Relaxed structures: GaAl2InO6

Biaxial strain was applied to GaAl2InO6 in the (001) plane. Positive strain is tensile. Indices refer to the conventional cell of the ordered crystal (Cm). The atoms and the rest of the lattice relaxed, so that the only stress is the imposed one.

GaAl2InO6 (Cm), -1% biaxial strain in the (001) plane, relaxed in PBE (Quantum ESPRESSO):
{"group": "Cm", "cell": {"a": 12.13, "b": 3.024, "c": 6.107, "beta": 105.05}, "sites": [["Al", "2a", 0.1617, 0.5, 0.3238], ["Al", "2a", 0.339, 0, 0.6711], ["Ga", "2a", 0.4025, 0.5, 0.1947], ["In", "2a", 0.1052, 0, 0.8096], ["O", "2a", 0.1733, 0, 0.1455], ["O", "2a", 0.1776, 0, 0.543], ["O", "2a", 0.3235, 0.5, 0.8769], ["O", "2a", 0.3283, 0.5, 0.4415], ["O", "2a", 0.4913, 0, 0.7443], ["O", "2a", 0.4976, 0, 0.2496]]}

GaAl2InO6 (Cm), +1% biaxial strain in the (001) plane, relaxed in PBE (Quantum ESPRESSO):
{"group": "Cm", "cell": {"a": 12.375, "b": 3.085, "c": 6.017, "beta": 105.21}, "sites": [["Al", "2a", 0.1616, 0.5, 0.3223], ["Al", "2a", 0.337, 0, 0.6788], ["Ga", "2a", 0.0922, 0, 0.7982], ["In", "2a", 0.4033, 0.5, 0.1996], ["O", "2a", 0.0118, 0.5, 0.2654], ["O", "2a", 0.1691, 0, 0.1188], ["O", "2a", 0.174, 0, 0.5637], ["O", "2a", 0.3193, 0.5, 0.4507], ["O", "2a", 0.3321, 0.5, 0.8592], ["O", "2a", 0.4996, 0, 0.7432]]}

GaAl2InO6 (Cm), +2% biaxial strain in the (001) plane, relaxed in PBE (Quantum ESPRESSO):
{"group": "Cm", "cell": {"a": 12.497, "b": 3.116, "c": 5.978, "beta": 105.37}, "sites": [["Al", "2a", 0.1636, 0.5, 0.3196], ["Al", "2a", 0.3382, 0, 0.6804], ["Ga", "2a", 0.41, 0.5, 0.2049], ["In", "2a", 0.0931, 0, 0.7954], ["O", "2a", 0.0016, 0.5, 0.2602], ["O", "2a", 0.1656, 0, 0.1386], ["O", "2a", 0.182, 0, 0.5521], ["O", "2a", 0.3251, 0.5, 0.4339], ["O", "2a", 0.3339, 0.5, 0.8829], ["O", "2a", 0.4869, 0, 0.7322]]}

GaAl2InO6 (Cm), +2% biaxial strain in the (001) plane, other dimensions held, relaxed in PBE (Quantum ESPRESSO):
{"group": "Cm", "cell": {"a": 12.497, "b": 3.116, "c": 6.068, "beta": 105.39}, "sites": [["Al", "2a", 0.163, 0.5, 0.3208], ["Al", "2a", 0.3389, 0, 0.679], ["Ga", "2a", 0.4089, 0.5, 0.203], ["In", "2a", 0.0954, 0, 0.7988], ["O", "2a", 0.0002, 0.5, 0.2587], ["O", "2a", 0.1646, 0, 0.1404], ["O", "2a", 0.1818, 0, 0.5521], ["O", "2a", 0.325, 0.5, 0.4335], ["O", "2a", 0.334, 0.5, 0.8816], ["O", "2a", 0.4882, 0, 0.732]]}
